Ti2Ag5 (R-3m)

This crystal was built from Ti2Al5 (R-3m; itself made from Al by substitution) by replacing Al by Ag.

How was it computed?
VASP relaxed the cell in r2SCAN, with PBE PAW potentials (Ti_sv, Ag), a 450 eV cutoff, Gaussian smearing of 0.1 eV. A copy was also relaxed with PBEsol (VASP) and the machine-learned potential MACE-MPA-0.

Computing times, on virtual CPUs of a shared Intel Xeon server
Method | k-points | One run
r2SCAN (VASP) | 16×16×16 | 4.5 min on 16 CPUs
PBEsol (VASP) | 16×16×16 | 1.8 min on 12 CPUs
TASK (VASP) | 16×16×16 | 34 min on 8 CPUs
MACE-MPA-0 | n/a | under 1 s on 1 CPU
One run is the wall time to compute the 7-atom cell from scratch, at fixed geometry with those k-points, plus any analysis of its bands, orbitals and charges, which differs between methods.

The density of states is a broadened average over interpolated bands, and can be 20% or more from the value at the Fermi level itself.

Where are the atoms?
data_Ti2Ag5
_symmetry_space_group_name_H-M 'R-3m'
_symmetry_Int_Tables_number 166
_cell_length_a 2.929
_cell_length_b 2.929
_cell_length_c 48.986
_cell_angle_alpha 90
_cell_angle_beta 90
_cell_angle_gamma 120
loop_
_atom_site_label
_atom_site_fract_x
_atom_site_fract_y
_atom_site_fract_z
Ag1 0 0 0.4298
Ag2 0 0 0.2854
Ag3 0 0 0
Ti1 0 0 0.1444

What does the calculation predict?
Method | Formation energy (eV/atom) | Volume per atom (Å³) | Bulk modulus (GPa) | Density of states at E_F (states/eV per atom)
r2SCAN | 0.016 | 17.33 | n/a | 0.53
PBEsol | 0.006 | 16.65 | n/a | 0.58
MACE-MPA-0 | 0.016 | 17.95 | 89 | n/a

It has no band gap in r2SCAN.

What is known of its stability?
At 0 K, MACE-MPA-0 finds no imaginary vibration in a supercell of 28 atoms.